Computed properties of CsKNa2Te2 (I-4m2)

This crystal was built from CsKNa2Te2 (P4mm) by rearranging the K and Cs atoms into a pattern of space group I-4m2.

How was it computed?
The geometry is from r2SCAN (VASP, 450 eV cutoff) under symmetry constraints. Values from PBEsol (GPAW) and the machine-learned potential MACE-MPA-0 follow a separate relaxation.

Computing times, on virtual CPUs of a shared AMD EPYC server
Method | k-points | One run
r2SCAN (VASP) | 3×3×3 | not given
r2SCAN (GPAW) | 3×3×3 | 43 min on 8 CPUs
PBEsol (GPAW) | 3×3×3 | 5.2 min on 6 CPUs
rSCAN (VASP) | 3×3×3 | not given
MN15-L (VASP) | 3×3×3 | not given
DD-RSH-CAM (VASP) | 2×2×2 | not given
HSE06 (VASP) | 2×2×2 | not given
MACE-MPA-0 | n/a | under 1 s on 1 CPU
One run is the wall time to compute the 24-atom cell from scratch, at fixed geometry with those k-points, plus any analysis of its bands, orbitals and charges, which differs between methods. One run of DD-RSH-CAM (VASP) leaves out the run for its permittivity.

Spin-orbit coupling is left out of the properties listed below, though the crystal holds Te.

Where are the atoms?
data_CsKNa2Te2
_symmetry_space_group_name_H-M 'I-4m2'
_symmetry_Int_Tables_number 119
_cell_length_a 10.399
_cell_length_b 10.399
_cell_length_c 16.878
_cell_angle_alpha 90
_cell_angle_beta 90
_cell_angle_gamma 90
loop_
_atom_site_label
_atom_site_fract_x
_atom_site_fract_y
_atom_site_fract_z
Na1 0.2513 0.2513 0
Na2 0 0.5 0.0003
Na3 0 0 0.5
Na4 0 0 0
K1 0.2533 0 0.3308
Cs1 0 0.2492 0.175
Te1 0.2562 0 0.1074
Te2 0 0.2444 0.3974

What does the calculation predict?
Property | Method and value
Band gap (eV) | r2SCAN gives 2.55, PBEsol gives 1.96
Formation energy (eV/atom) | r2SCAN gives −1.215, PBEsol gives −0.988, MACE-MPA-0 gives −1.024
Volume per atom (Å³) | r2SCAN gives 38.03, PBEsol gives 36.70, MACE-MPA-0 gives 38.19
Bulk modulus (GPa) | MACE-MPA-0 gives 16

In r2SCAN the gap is indirect; the valence edge is mainly Te p; the conduction edge is mainly Te s and Na s. The hybrid DD-RSH-CAM in the program VASP disagrees on the band gap, giving 3.36 eV.

What is known of its stability?
At 0 K, MACE-MPA-0 finds no imaginary vibration at the zone centre.